RuNiAl2 (P4/mmm)

The starting structure is that of CoFe (Pm-3m), with Fe replaced by Al and Co replaced by equal parts of Ru and Ni in one ordered arrangement.

LDA: plane-wave DFT (GPAW), gave the structure
PET-OMat-S: machine-learned potential, relaxed for itself
PBEsol: plane-wave DFT (VASP), relaxed for itself

Computing times, on virtual CPUs of a shared server
Method | k-points | One run
LDA (GPAW) | 13×13×7 | 79 s on 2 CPUs
PBEsol (VASP) | 13×13×7 | not given
LAK (VASP) | 13×13×7 | not given
PET-OMat-S | n/a | under 1 s on 1 CPU
One run is the wall time to compute the 4-atom cell from scratch, at fixed geometry with those k-points, plus any analysis of its bands, orbitals and charges, which differs between methods.

The density of states is a broadened average over interpolated bands, and can be 20% or more from the value at the Fermi level itself. The properties listed below are for a state with no moment on Ni. The Fermi velocity is from interpolated bands, which at times puts it 10 to 20% too low.

The crystal is tetragonal (P4/mmm). Its primitive cell in POSCAR format:
RuNiAl2
1.0
0 2.9484 0
0 0 2.9484
5.6238 0 0
Al Ni Ru
2 1 1
Direct
0 0 0.7522
0 0 0.2478
0.5 0.5 0
0.5 0.5 0.5

Property | LDA | PET-OMat-S | PBEsol
Formation energy (eV/atom) | −0.696 | −0.687 | −0.696
Volume per atom (Å³) | 12.22 | 12.86 | 12.53
Bulk modulus (GPa) | n/a | 171 | n/a
Density of states at E_F (states/eV per atom) | 0.34 | n/a | 0.35
Highest phonon at Γ (cm⁻¹) | n/a | 379 | n/a
Mean Fermi velocity (10⁵ m/s) | 5.5 | n/a | 5.4

It has no band gap in LDA, and the states at the Fermi level are mainly Ru d and Ni d.

At 0 K, LDA in the program VASP finds no imaginary vibration at the zone centre.